Relaxed structures: GeSiN2O

Biaxial strain was applied to GeSiN2O in the (001) plane. Positive strain is tensile. Indices refer to the conventional cell of the ordered crystal (Cm). The atoms and the rest of the lattice relaxed, so that the only stress is the imposed one.

GeSiN2O (Cm), +1% biaxial strain in the (001) plane, relaxed in PBEsol (VASP):
{"group": "Cm", "cell": {"a": 5.693, "b": 9.202, "c": 4.98, "beta": 90.51}, "sites": [["Ge", "4b", 0.3521, 0.3219, 0.7256], ["N", "4b", 0.1378, 0.2039, 0.8901], ["N", "4b", 0.389, 0.271, 0.3715], ["O", "2a", 0.1853, 0, 0.3014], ["O", "2a", 0.2461, 0.5, 0.7775], ["Si", "4b", 0.1553, 0.1737, 0.2306]]}

GeSiN2O (Cm), +2% biaxial strain in the (001) plane, relaxed in PBEsol (VASP):
{"group": "Cm", "cell": {"a": 5.749, "b": 9.293, "c": 4.963, "beta": 90.51}, "sites": [["Ge", "4b", 0.147, 0.1783, 0.2735], ["N", "4b", 0.1107, 0.2307, 0.6284], ["N", "4b", 0.3633, 0.2936, 0.1096], ["O", "2a", 0.2456, 0, 0.2227], ["O", "2a", 0.3209, 0.5, 0.7022], ["Si", "4b", 0.3457, 0.3263, 0.7687]]}

GeSiN2O (Cm), +2% biaxial strain in the (001) plane, other dimensions held, relaxed in PBEsol (VASP):
{"group": "Cm", "cell": {"a": 5.749, "b": 9.293, "c": 4.995, "beta": 90.52}, "sites": [["Ge", "4b", 0.3535, 0.3213, 0.7263], ["N", "4b", 0.1363, 0.2075, 0.8918], ["N", "4b", 0.3892, 0.2688, 0.3727], ["O", "2a", 0.178, 0, 0.2952], ["O", "2a", 0.2564, 0.5, 0.7755], ["Si", "4b", 0.1538, 0.1741, 0.2311]]}
